Crystal record: GaSbO4 (F-43m)

This crystal was built from AlVO4 (I-4) by replacing Al by Ga, then replacing V by Sb.

Our DFT code relaxed the cell in r2SCAN, with our DFT code's soft PAW datasets, plane waves to 500 eV, Gaussian smearing of 0.02 eV. That geometry also served for the hybrid HSE06 (VASP). A copy was also relaxed with PBEsol (our DFT code).

Computing times, on virtual CPUs of a shared AMD EPYC server
Method | k-points | One run
r2SCAN (our DFT code) | 6×6×6 | 20 s on 1 CPU
PBEsol (our DFT code) | 6×6×6 | 13 s on 1 CPU
r2SCAN+D3(BJ) (our DFT code) | 6×6×6 | 9 s on 1 CPU
TM (VASP) | 6×6×6 | not given
HSE06 (VASP) | 3×3×3 | not given
r2SCANh+SOC (our DFT code) | 3×3×3 | 2.1 min on 2 CPUs
HSE06+BSE (VASP) | 6×6×6 | not given
One run is the wall time to compute the 6-atom cell from scratch, at fixed geometry with those k-points, plus any analysis of its bands, orbitals and charges, which differs between methods. The time of a method with +BSE in its name includes its semilocal bands and screening, but not the run whose gap it borrows.

A machine-learned potential finds that this structure, once disturbed, distorts and gains at least 126 meV per atom. Spin-orbit coupling is left out of the properties listed below, though the crystal holds Sb.

The crystal is cubic (F-43m). Its primitive cell in POSCAR format:
GaSbO4
1.0
2.9727 -2.9727 4.204
-2.9727 2.9727 4.204
-2.9727 -2.9727 -4.204
O Ga Sb
4 1 1
Direct
0.1237 0.3711 0.2474
0.6289 0.8763 0.7526
0.1237 0.8763 0.7526
0.1237 0.8763 0.2474
0 0 0
0.25 0.75 0.5

Ga has 4 O at 1.80 Å; Sb has 4 O at 1.84 Å.

Property | r2SCAN | HSE06 | PBEsol
Band gap (eV) | 2.78 | 3.94 | 1.91
Formation energy (eV/atom) | −1.407 | n/a | −1.277
Volume per atom (Å³) | 24.77 | n/a | 24.95
Mean static permittivity | 5.5 | n/a | 6.8
Bulk modulus (GPa) | n/a | n/a | 89
Harmonic-mean electron mass (m_e) | 0.329 | n/a | 0.294

In r2SCAN the gap is direct; the valence edge is mainly O p; the conduction edge is mainly Sb s, Ga s and O s. Excitons were added by the Bethe-Salpeter equation (HSE06+BSE, in VASP), on r2SCAN bands moved rigidly to the gap of HSE06. In tests, such excitons' binding energies lay 10 to 90% above those of published calculations. The ions are held still. In a polar crystal their screening weakens the real binding, at times severalfold if it is well under 1 eV. In HSE06+BSE, the lowest direct exciton's binding energy is 1.41 eV. The binding energy counts from the smallest direct gap, and that exciton is dark or weak.

A sample of this composition has been made, with a cell that fits P42/mnm (quoted by Hiroi, 2015).

At 0 K, r2SCAN finds it unstable, with imaginary vibration at the zone centre (down to 127i cm⁻¹).